Computed properties of Hg7S6Te (R-3m)

This crystal was modelled from Pb7S6Te (R-3m; itself made from PbS by substitution) by replacing Pb by Hg.

The geometry is from r2SCAN (VASP, 500 eV cutoff) under symmetry constraints. Single-point runs followed with BLYP (VASP). Values from PBEsol (Quantum ESPRESSO) and the machine-learned potential PET-MAD-S 1.6 follow a separate relaxation.

Computing times, on virtual CPUs of a shared Intel Xeon server
Method | k-points | One run
r2SCAN (VASP) | 9×9×9 | not given
PBEsol (Quantum ESPRESSO) | 9×9×9 | 9.2 min on 16 CPUs
BLYP (VASP) | 9×9×9 | not given
MS-PBEl (VASP) | 9×9×9 | not given
HSE06 (VASP) | 5×5×5 | not given
PET-MAD-S 1.6 | n/a | under 1 s on 1 CPU
One run is the wall time to compute the 14-atom cell from scratch, at fixed geometry with those k-points, plus any analysis of its bands, orbitals and charges, which differs between methods.

A machine-learned potential finds that this structure, once disturbed, distorts and gains at least 159 meV per atom. The formation energy's elemental references include the S8 molecule. The density of states is a broadened average over interpolated bands, and can be 20% or more from the value at the Fermi level itself.

data_Hg7S6Te
_symmetry_space_group_name_H-M 'R-3m'
_symmetry_Int_Tables_number 166
_cell_length_a 3.958
_cell_length_b 3.958
_cell_length_c 68.535
_cell_angle_alpha 90
_cell_angle_beta 90
_cell_angle_gamma 120
loop_
_atom_site_label
_atom_site_fract_x
_atom_site_fract_y
_atom_site_fract_z
S1 0 0 0.2175
S2 0 0 0.0695
S3 0 0 0.3565
Te1 0 0 0.5
Hg1 0 0 0.1377
Hg2 0 0 0.4248
Hg3 0 0 0.2876
Hg4 0 0 0

Property | Method and value
Formation energy (eV/atom) | r2SCAN gives −0.033, PBEsol gives −0.056, PET-MAD-S 1.6 gives −0.070
Volume per atom (Å³) | r2SCAN gives 22.14, PBEsol gives 21.23, PET-MAD-S 1.6 gives 22.19
Density of states within 0.4 eV of E_F (states/eV per atom) | r2SCAN gives 0.37, PBEsol gives 0.38, BLYP gives 0.42

It has no band gap in r2SCAN.

At 0 K, PET-MAD-S 1.6 finds it unstable, with imaginary vibration at the zone centre (down to 141i cm⁻¹).